Relaxed structures: BaC2

In BaC2, a fraction x of the Ba atoms was replaced by Sr. Every composition used one cell of 12 atoms with 4 of these sites, and the atoms and the lattice relaxed.

Ba3SrC8 (C2), relaxed in LDA (SIESTA):
{"group": "C2", "cell": {"a": 15.234, "b": 4.536, "c": 7.348, "beta": 96.45}, "sites": [["Ba", "2b", 0, 0.8199, 0.5], ["Ba", "4c", 0.2475, 0.946, 0.2439], ["C", "4c", 0.0917, 0.7582, 0.8744], ["C", "4c", 0.0932, 0.2931, 0.3377], ["C", "4c", 0.1481, 0.9699, 0.8827], ["C", "4c", 0.1533, 0.4754, 0.4025], ["Sr", "2a", 0, 0.2949, 0]]}

BaSrC4 (P-1), relaxed in PBEsol (our DFT code) (doubtful: two programs disagree under PBEsol):
{"group": "P-1", "cell": {"a": 4.462, "b": 7.352, "c": 7.857, "alpha": 95.65, "beta": 105.53, "gamma": 91.02}, "sites": [["Ba", "2i", 0.4266, 0.6244, 0.2548], ["C", "2i", 0.0415, 0.4452, 0.4448], ["C", "2i", 0.142, 0.2268, 0.9464], ["C", "2i", 0.3956, 0.255, 0.0658], ["C", "2i", 0.4248, 0.0055, 0.5576], ["Sr", "2i", 0.0513, 0.8853, 0.7529]]}

BaSrC4 (P-1), relaxed in LDA (SIESTA):
{"group": "P-1", "cell": {"a": 4.379, "b": 7.309, "c": 7.865, "alpha": 97.58, "beta": 105.4, "gamma": 92.93}, "sites": [["Ba", "2i", 0.4294, 0.6124, 0.255], ["C", "2i", 0.0331, 0.4376, 0.4438], ["C", "2i", 0.1444, 0.254, 0.9471], ["C", "2i", 0.3981, 0.2275, 0.0648], ["C", "2i", 0.4249, 0.0095, 0.5601], ["Sr", "2i", 0.0472, 0.8994, 0.7557]]}

BaSr3C8 (C2), relaxed in PBEsol (our DFT code) (doubtful: two programs disagree under PBEsol):
{"group": "C2", "cell": {"a": 15.066, "b": 4.395, "c": 7.179, "beta": 95.94}, "sites": [["Ba", "2b", 0, 0.434, 0.5], ["C", "4c", 0.0975, 0.4825, 0.8741], ["C", "4c", 0.0989, 0.9565, 0.3377], ["C", "4c", 0.1568, 0.2794, 0.885], ["C", "4c", 0.16, 0.7802, 0.4038], ["Sr", "2a", 0, 0.9552, 0], ["Sr", "4c", 0.2478, 0.3068, 0.2454]]}
